NaAgCu2Zr2S6 (C2/m)

This crystal was modelled from NaCuZrS3 (Cmcm) by making a 2 + 2 superlattice of Na and Ag (001) planes.

VASP relaxed the cell in r2SCAN, with PBE PAW potentials (Na_pv, S, Cu, Zr_sv, Ag), a 500 eV cutoff, Gaussian smearing of 0.02 eV. That geometry also served for the hybrid HSE06 (VASP). A copy was also relaxed with PBEsol (VASP).

Computing times, on virtual CPUs of a shared AMD EPYC server
Method | k-points | One run
r2SCAN (VASP) | 6×6×1 | not given
r2SCAN (GPAW) | 6×6×1 | 35 min on 8 CPUs
PBEsol (VASP) | 6×6×1 | not given
HSE06 (VASP) | 3×3×1 | not given
One run is the wall time to compute the 24-atom cell from scratch, at fixed geometry with those k-points, plus any analysis of its bands, orbitals and charges, which differs between methods.

A machine-learned potential finds that this structure, once disturbed, distorts and gains at least 31 meV per atom. The formation energy's elemental references include the S8 molecule.

Monoclinic, C2/m (No. 12), with a = 12.625 Å, b = 3.687 Å, c = 19.596 Å, β = 90.2°
Ag 4i (0.7627, 0, 0.1249)
Na 4i (0.2501, 0, 0.3765)
S 4i (0.0855, 0, 0.1246), 4i (0.0774, 0, 0.6257), 4i (0.3658, 0, 0.0302), 4i (0.3658, 0, 0.5295), 4i (0.3671, 0, 0.2195), 4i (0.6355, 0, 0.2805)
Cu 4i (0.4700, 0, 0.1248), 4i (0.5325, 0, 0.3749)
Zr 4i (0.0027, 0, 0.2494), 2a (0, 0, 0), 2c (0, 0, 1/2)

Na has 6 S at 2.85 to 3.00 Å; Ag has 6 S at 2.90 to 2.93 Å.

At 0 K, the machine-learned potential PET-OMAD-S finds almost no stiffness against one strain.

Band gap (eV): r2SCAN gives 0.78, HSE06 gives 1.44, PBEsol gives 0.51
Formation energy (eV/atom): r2SCAN gives −1.200, PBEsol gives −1.042
Volume per atom (Å³): r2SCAN gives 19.00, PBEsol gives 18.21

In r2SCAN the gap is direct in this ordered cell; the valence edge is mainly S p and Cu d; the conduction edge is mainly Zr d.